Computed properties of Ca3Sb2P (P-62m)

Ca3Sb2P was modelled from Ba3Sb2P (P-62m) by replacing Ba by Ca.

How was it computed?
r2SCAN: meta-GGA DFT (VASP), gave the structure
PBEsol: plane-wave DFT (VASP), relaxed for itself
MACE-MPA-0: machine-learned potential, relaxed for itself

Computing times, on virtual CPUs of a shared Intel Xeon server
Method | k-points | One run
r2SCAN (VASP) | 5×5×5 | not given
r2SCAN (GPAW) | 5×5×5 | 9.1 min on 8 CPUs
PBEsol (VASP) | 5×5×5 | not given
SCAN (VASP) | 5×5×5 | not given
TM (VASP) | 5×5×5 | not given
HSE06 (VASP) | 6×6×6 | not given
MACE-MPA-0 | n/a | under 1 s on 1 CPU
One run is the wall time to compute the 12-atom cell from scratch, at fixed geometry with those k-points, plus any analysis of its bands, orbitals and charges, which differs between methods. HSE06 (VASP) takes its exact exchange from every second k-point along each axis.

The formation energy's elemental references include orthorhombic P. The density of states is a broadened average over interpolated bands, and can be 20% or more from the value at the Fermi level itself.

Where are the atoms?
data_Ca3Sb2P
_symmetry_space_group_name_H-M 'P-62m'
_symmetry_Int_Tables_number 189
_cell_length_a 8.168
_cell_length_b 8.168
_cell_length_c 6.178
_cell_angle_alpha 90
_cell_angle_beta 90
_cell_angle_gamma 120
loop_
_atom_site_label
_atom_site_fract_x
_atom_site_fract_y
_atom_site_fract_z
P1 0 0 0.3115
Sb1 0.3333 0.6667 0.2386
Ca1 0 0.2969 0
Ca2 0 0.672 0.5

What is known of its stability?
At 0 K, MACE-MPA-0 finds no imaginary vibration in a supercell of 24 atoms.

What does the calculation predict?
Property | Method and value
Formation energy (eV/atom) | r2SCAN gives −1.126, PBEsol gives −0.967, MACE-MPA-0 gives −0.957
Volume per atom (Å³) | r2SCAN gives 29.75, PBEsol gives 28.74, MACE-MPA-0 gives 29.76
Bulk modulus (GPa) | MACE-MPA-0 gives 39
Density of states within 0.4 eV of E_F (states/eV per atom) | r2SCAN gives 0.10, PBEsol gives 0.18

It has no band gap in r2SCAN, and the states at the Fermi level are mainly Sb p, Ca d and P p. With 6×6×7 k-points in place of 5×5×5, r2SCAN gives a density of states within 0.4 eV of E_F of 0.13 states/eV per atom.